Relaxed structures: V2Pt9Au

One point defect at a time was put into V2Pt9Au: Au-on-V antisite; Pt vacancy (site 1 of 4); Pt vacancy (site 3 of 4). The perfect cell has 24 atoms. Its lattice was held, and the atoms relaxed.

V2Pt9Au (P4/mmm), spin-polarized, relaxed in PBEsol:
{"group": "P4/mmm", "cell": {"a": 3.891, "c": 11.716}, "sites": [["Au", "1a", 0, 0, 0], ["Pt", "1c", 0.5, 0.5, 0], ["Pt", "2e", 0, 0.5, 0.5], ["Pt", "2h", 0.5, 0.5, 0.339], ["Pt", "4i", 0, 0.5, 0.1786], ["V", "2g", 0, 0, 0.3282]]}

A neutral Au-on-V antisite in V2Pt9Au (P4/mmm), 24-atom cell, spin-polarized, relaxed in PBEsol:
{"group": "I4mm", "cell": {"a": 5.503, "c": 23.431}, "sites": [["Au", "2a", 0, 0, 0.0003], ["Au", "2a", 0, 0, 0.1689], ["Au", "2a", 0, 0, 0.4981], ["Pt", "4b", 0, 0.5, 0.1697], ["Pt", "4b", 0, 0.5, 0.3318], ["Pt", "4b", 0, 0.5, 0.4988], ["Pt", "8c", 0.2446, 0.2446, 0.5865], ["Pt", "8c", 0.2451, 0.2451, 0.7528], ["Pt", "8c", 0.2499, 0.2499, 0.9109], ["V", "2a", 0, 0, 0.3361], ["V", "2a", 0, 0, 0.6623], ["V", "2a", 0, 0, 0.8331]]}

A neutral Pt vacancy (site 1 of 4) in V2Pt9Au (P4/mmm), 24-atom cell, spin-polarized, relaxed in PBEsol:
{"group": "I4/mmm", "cell": {"a": 5.503, "c": 23.431}, "sites": [["Au", "4c", 0, 0.5, 0], ["Pt", "2b", 0, 0, 0.5], ["Pt", "4e", 0, 0, 0.1685], ["Pt", "4e", 0, 0, 0.3297], ["Pt", "8f", 0.25, 0.25, 0.25], ["Pt", "16m", 0.2495, 0.2495, 0.4116], ["V", "8g", 0, 0.5, 0.1626]]}

A neutral Pt vacancy (site 3 of 4) in V2Pt9Au (P4/mmm), 24-atom cell, spin-polarized, relaxed in PBEsol:
{"group": "I4mm", "cell": {"a": 5.503, "c": 23.431}, "sites": [["Au", "4b", 0, 0.5, 0.0016], ["Pt", "2a", 0, 0, 0.0022], ["Pt", "2a", 0, 0, 0.3283], ["Pt", "2a", 0, 0, 0.4993], ["Pt", "2a", 0, 0, 0.6689], ["Pt", "2a", 0, 0, 0.8303], ["Pt", "8c", 0.2435, 0.2435, 0.093], ["Pt", "8c", 0.2466, 0.2466, 0.2466], ["Pt", "8c", 0.2499, 0.2499, 0.9102], ["V", "4b", 0, 0.5, 0.1647], ["V", "4b", 0, 0.5, 0.3348]]}
